Relaxed structures: TeO2

Films of TeO2 were cut with (010) or (100) faces. Each has the bulk's composition, and bare surfaces. The in-plane lattice was held at the bulk's, and all atoms relaxed.

TeO2 (Fdd2), relaxed in r2SCAN+rVV10:
{"group": "Fdd2", "cell": {"a": 8.097, "b": 10.366, "c": 4.402}, "sites": [["O", "16b", 0.0991, 0.3112, 0.5336], ["Te", "8a", 0, 0, 0.99]]}

The (010) surface of TeO2 (Fdd2), 10.6 Å film, relaxed in r2SCAN+rVV10:
12
Lattice="4.6047 -0.1664 0 -2.3634 3.9554 0 0 0 22.1618" pbc="T T F"
O 1.39 3.651 6.975
Te 3.454 1.454 7.258
O 1.716 1.177 7.999
O -0.571 1.815 9.146
Te 1.223 2.21 9.726
O 1.557 0.543 10.536
O 0.375 2.521 11.626
Te 2.405 0.232 12.436
O -1.753 3.793 13.016
O 0.535 3.154 14.163
Te 2.272 3.432 14.904
O 2.572 1.673 15.187

The (100) surface of TeO2 (Fdd2), 9.7 Å film, relaxed in HSE06:
15
Lattice="4.5803 0 0 -2.2902 5.1788 0 0 0 22.1424" pbc="T T F"
O -0.319 2.26 6.227
Te 2.689 2.953 6.707
O -1.343 4.544 7.744
O 2.159 1.899 8.173
Te -0.045 5.173 8.982
O -0.188 3.275 9.889
O 1.005 0.634 10.212
Te 1.081 2.589 11.071
O 1.005 4.545 11.931
O -0.188 1.903 12.253
Te 4.535 0.006 13.16
O 2.159 3.28 13.969
O 3.237 0.634 14.399
Te 2.689 2.226 15.436
O -0.319 2.918 15.915

The (100) surface of TeO2 (Fdd2), 9.7 Å film, relaxed in PBEsol:
15
Lattice="4.5752 0 0 -2.2876 5.2754 0 0 0 22.1424" pbc="T T F"
O -0.268 2.36 6.507
Te 2.678 3 6.949
O -1.429 4.698 7.904
O 2.157 1.965 8.472
Te -0.028 5.225 9.135
O -0.203 3.284 9.886
O 1.018 0.588 10.411
Te 1.136 2.638 11.071
O 1.018 4.687 11.732
O -0.203 1.991 12.257
Te 4.547 0.051 13.008
O 2.157 3.31 13.67
O 3.146 0.577 14.239
Te 2.678 2.275 15.193
O -0.268 2.916 15.635

The (100) surface of TeO2 (Fdd2), 9.7 Å film, relaxed in r2SCAN:
15
Lattice="4.4967 0 0 -2.2483 5.1948 0 0 0 22.1424" pbc="T T F"
O -0.299 2.189 6.319
Te 2.632 2.943 6.766
O -1.29 4.585 7.739
O 2.089 1.943 8.279
Te -0.011 5.188 9.027
O -0.21 3.273 9.884
O 0.964 0.611 10.256
Te 1.081 2.597 11.071
O 0.964 4.584 11.886
O -0.21 1.922 12.259
Te 4.486 0.007 13.115
O 2.089 3.252 13.863
O 3.207 0.609 14.404
Te 2.632 2.252 15.377
O -0.299 3.006 15.823

The (100) surface of TeO2 (Fdd2), 9.7 Å film, relaxed in r2SCAN+rVV10:
15
Lattice="4.4023 0 0 -2.2011 5.183 0 0 0 22.1424" pbc="T T F"
O -0.286 2.142 6.36
Te 2.561 2.928 6.8
O -1.242 4.583 7.738
O 2.033 1.954 8.334
Te 0.014 5.175 9.054
O -0.222 3.264 9.883
O 0.928 0.603 10.277
Te 1.075 2.591 11.071
O 0.928 4.58 11.865
O -0.222 1.919 12.259
Te 0.014 0.008 13.089
O 2.033 3.229 13.808
O 3.16 0.6 14.405
Te 2.561 2.255 15.343
O -0.286 3.041 15.783
